LaPdAs (I41md)

LaPdAs was built from LaRhAs (I41md) by replacing Rh by Pd.

Method
Our DFT code relaxed the cell in r2SCAN, with our DFT code's soft PAW datasets, plane waves to 500 eV, Gaussian smearing of 0.1 eV. That geometry also served for AM05+SOC (VASP). A copy was also relaxed with the hybrid HSE06 (our DFT code) and PBEsol (our DFT code).

Computing times, on virtual CPUs of a shared AMD EPYC server
Method | k-points | One run
r2SCAN (our DFT code) | 8×8×8 | 66 s on 1 CPU
PBEsol (our DFT code) | 8×8×8 | 43 s on 1 CPU
AM05+SOC (VASP) | 8×8×8 | not given
r2SCAN (our DFT code, second run) | 8×8×8 | 46 s on 1 CPU
SCAN+rVV10 (VASP) | 8×8×8 | not given
HSE06 (our DFT code) | 7×7×7 | 62 s on 6 CPUs
HISS (our DFT code) | 7×7×7 | 77 s on 6 CPUs
One run is the wall time to compute the 6-atom cell from scratch, at fixed geometry with those k-points, plus any analysis of its bands, orbitals and charges, which differs between methods.

HSE06 tends to make a metal's bands too wide and its moments too large, so a GGA is often nearer to measurement. The density of states is a broadened average over interpolated bands, and can be 20% or more from the value at the Fermi level itself.

Structure
The crystal is tetragonal (I41md). Its primitive cell in fractional coordinates:
a, b, c = 4.225, 4.225, 8.215 Å; α, β, γ = 104.9°, 104.9°, 90°
As 0.4188 0.4188 0.8377
As 0.1688 0.6688 0.3377
Pd 0.5835 0.5835 0.1669
Pd 0.3335 0.8335 0.6669
La 0.0012 0.0012 0.0024
La 0.7512 0.2512 0.5024

Properties
Property | Method and value
Formation energy (eV/atom) | r2SCAN gives −1.364, HSE06 gives −1.460, PBEsol gives −1.225
Volume per atom (Å³) | r2SCAN gives 22.76, HSE06 gives 22.62, PBEsol gives 22.01
Bulk modulus (GPa) | HSE06 gives 100, PBEsol gives 105
Density of states at E_F (states/eV per atom) | r2SCAN gives 0.38, HSE06 gives 0.26, PBEsol gives 0.49, AM05+SOC gives 0.49
Shear modulus (GPa) | HSE06 gives 38, PBEsol gives 37
Debye temperature from elasticity (K) | HSE06 gives 259, PBEsol gives 255
Highest phonon at Γ (cm⁻¹) | r2SCAN gives 228, HSE06 gives 231, PBEsol gives 241

It has no band gap in r2SCAN. It has none in HSE06 or HISS either. The machine-learned potential SevenNet-l3i5 disagrees on the shear modulus, giving 18 GPa.

Stability
At 0 K, r2SCAN finds no imaginary vibration at the zone centre.